Tetragonal CaNb2O6 from first principles

CaNb2O6 was derived from SrTa2O6 (P4/mmm) by replacing Sr by Ca, then replacing Ta by Nb.

Method
HSE06: hybrid DFT (VASP), gave the structure
r2SCAN: meta-GGA DFT (VASP), relaxed for itself
SevenNet-l3i5: machine-learned potential, relaxed for itself

Computing times, on virtual CPUs of a shared Intel Xeon server
Method | k-points | One run
HSE06 (VASP) | 4×4×2 | 9.7 min on 16 CPUs
r2SCAN (VASP) | 8×8×4 | 5.2 min on 2 CPUs
SCAN (VASP) | 8×8×4 | 8 min on 2 CPUs
MN15 (VASP) | 5×5×2 | 7.5 min on 16 CPUs
SevenNet-l3i5 | n/a | 1.2 s on 1 CPU
One run is the wall time to compute the 9-atom cell from scratch, at fixed geometry with those k-points, plus any analysis of its bands, orbitals and charges, which differs between methods. Semilocal runs correct the energies, forces and stresses of HSE06 (VASP) for a coarse k-mesh, and a single run's time leaves them out.

A machine-learned potential finds that this structure, once disturbed, distorts and gains at least 33 meV per atom. The HSE06 k-mesh is coarse, which can put its gap about 0.05 eV off.

Properties
Property | Method and value
Band gap (eV) | HSE06 gives 2.85, r2SCAN gives 1.86
Formation energy (eV/atom) | HSE06 gives −2.970, r2SCAN gives −3.112
Volume per atom (Å³) | HSE06 gives 13.26, r2SCAN gives 13.43, SevenNet-l3i5 gives 14.01

In HSE06 the gap is indirect; the valence edge is mainly O p; the conduction edge is mainly Nb d. MN15 typically makes a semiconductor's gap 1.1 eV too wide. The hybrid MN15 in the program VASP disagrees on the band gap, giving 4.61 eV.

Experiment
A sample of this composition has been made, with a cell that fits Pbcn (Feng et al., 2021).

Stability
At 0 K, SevenNet-l3i5 finds it unstable, with imaginary vibration at the zone centre (down to 168i cm⁻¹).

Structure
{"space_group": "P4/mmm (No. 123)", "abc_angstrom": [3.894, 3.894, 7.867], "angles": [90, 90, 90], "sites": [["O", "1c", 0.5, 0.5, 0], ["O", "1d", 0.5, 0.5, 0.5], ["O", "4i", 0, 0.5, 0.2272], ["Ca", "1a", 0, 0, 0], ["Nb", "2h", 0.5, 0.5, 0.2579]]}

Nb has 6 O at 1.90 to 2.03 Å.